Relaxed structures: TiCoSi

Shear strain was applied to TiCoSi between [100] and [010]. The strain is the decrease of the right angle between them, in hundredths of a radian. Indices refer to the conventional cell of the ordered crystal (Pnma). Only the atoms relaxed in the strained cells.

TiCoSi (Pnma), +1.2% shear strain between [100] and [010], relaxed in PBEsol (VASP):
{"group": "P2_1/c", "cell": {"a": 3.675, "b": 6.812, "c": 6.056, "beta": 90.69}, "sites": [["Co", "4e", 0.2493, 0.5656, 0.8547], ["Si", "4e", 0.2517, 0.6133, 0.227], ["Ti", "4e", 0.248, 0.1921, 0.9853]]}

TiCoSi (Pnma), +2.4% shear strain between [100] and [010], relaxed in PBEsol (VASP):
{"group": "P2_1/c", "cell": {"a": 3.675, "b": 6.812, "c": 6.057, "beta": 91.38}, "sites": [["Co", "4e", 0.2486, 0.5657, 0.8546], ["Si", "4e", 0.2533, 0.6132, 0.227], ["Ti", "4e", 0.2461, 0.1921, 0.9853]]}

TiCoSi (Pnma), +3.6% shear strain between [100] and [010], relaxed in PBEsol (VASP):
{"group": "P2_1/c", "cell": {"a": 3.675, "b": 6.812, "c": 6.057, "beta": 92.06}, "sites": [["Co", "4e", 0.2479, 0.5658, 0.8546], ["Si", "4e", 0.2549, 0.6129, 0.2271], ["Ti", "4e", 0.2442, 0.1922, 0.9852]]}
